Computed properties of Pt4Ag4MgPb3 (Pmm2)

Pt4Ag4MgPb3 was derived from PtCdPb (Imma; itself made from Au2Bi by substitution) by replacing Cd by Al, then replacing Al by Ag, then replacing 25% of the Pb by Mg in an ordered pattern.

How was it computed?
Structure relaxed by LDA in the program VASP. Relaxed separately: the machine-learned potential MACE-MPA-0.

Computing times, on virtual CPUs of a shared server
Method | k-points | One run
LDA (VASP) | 6×5×4 | 4 min on 2 CPUs
LAK (VASP) | 6×5×4 | 4 min on 4 CPUs
MACE-MPA-0 | n/a | under 1 s on 1 CPU
One run is the wall time to compute the 12-atom cell from scratch, at fixed geometry with those k-points, plus any analysis of its bands, orbitals and charges, which differs between methods.

A machine-learned potential finds that this structure, once disturbed, distorts and gains at least 27 meV per atom. The density of states is a broadened average over interpolated bands, and can be 20% or more from the value at the Fermi level itself.

Where are the atoms?
The crystal is orthorhombic (Pmm2). Its primitive cell in extended XYZ format, in Å:
12
Lattice="0 5.5225 0 5.4012 0 0 0 0 -7.4957" pbc="T T T"
Ag 1.329 1.381 -5.648
Ag 4.071 4.142 -1.837
Ag 4.072 1.381 -5.648
Ag 1.33 4.142 -1.837
Pt 2.701 5.502 -7.463
Pt 0 2.786 -3.794
Pt 0 5.497 -3.794
Pt 2.701 2.781 -7.463
Mg 0 4.142 -6.452
Pb 2.701 1.381 -2.75
Pb 2.701 4.142 -4.834
Pb 0 1.381 -0.952

What is known of its stability?
At 0 K, MACE-MPA-0 finds it unstable, with imaginary vibration at the zone centre (down to 52i cm⁻¹).

What does the calculation predict?
Property | LDA | MACE-MPA-0
Formation energy (eV/atom) | −0.067 | −0.099
Volume per atom (Å³) | 18.63 | 20.31
Density of states within 0.4 eV of E_F (states/eV per atom) | 0.49 | n/a

It has no band gap in LDA.